Computed properties of NbTi2ReS8 (P3m1)

This crystal was derived from NbW2ReS8 (P3m1; itself made from WS2 by substitution) by replacing W by Ti.

How was it computed?
PBE+D3(BJ): plane-wave DFT (VASP), gave the structure

Computing times, on virtual CPUs of a shared server
Method | k-points | Work | Runs | Total CPU time
PBE+D3(BJ) (VASP) | 12×12×2 | 6 cells of 12 atoms, relaxed | 39 | 14 h
This crystal was computed as one of a series. A total includes any relaxation, mostly from another method's geometry, and further runs for band edges, spin states, other properties or references, whose cells and meshes can differ.

A machine-learned potential finds that this structure, once disturbed, distorts and gains at least 11 meV per atom. The formation energy's elemental references include the S8 molecule. The density of states is a broadened average over interpolated bands, and can be 20% or more from the value at the Fermi level itself.

Where are the atoms?
data_NbTi2ReS8
_symmetry_space_group_name_H-M 'P3m1'
_symmetry_Int_Tables_number 156
_cell_length_a 3.279
_cell_length_b 3.279
_cell_length_c 23.313
_cell_angle_alpha 90
_cell_angle_beta 90
_cell_angle_gamma 120
loop_
_atom_site_label
_atom_site_fract_x
_atom_site_fract_y
_atom_site_fract_z
S1 0.3333 0.6667 0.3131
S2 0.6667 0.3333 0.0611
S3 0.3333 0.6667 0.4424
S4 0.6667 0.3333 0.1904
S5 0.3333 0.6667 0.8052
S6 0.6667 0.3333 0.5609
S7 0.3333 0.6667 0.9399
S8 0.6667 0.3333 0.6872
Nb1 0.6667 0.3333 0.8732
Ti1 0.3333 0.6667 0.1256
Ti2 0.6667 0.3333 0.3768
Re1 0.3333 0.6667 0.6241

What does the calculation predict?
Method | Formation energy (eV/atom) | Volume per atom (Å³) | Density of states within 0.4 eV of E_F (states/eV per atom)
PBE+D3(BJ) | −1.028 | 18.09 | 0.52

It has no band gap in PBE+D3(BJ), and the states at the Fermi level are mainly Re d, Nb d and Ti d.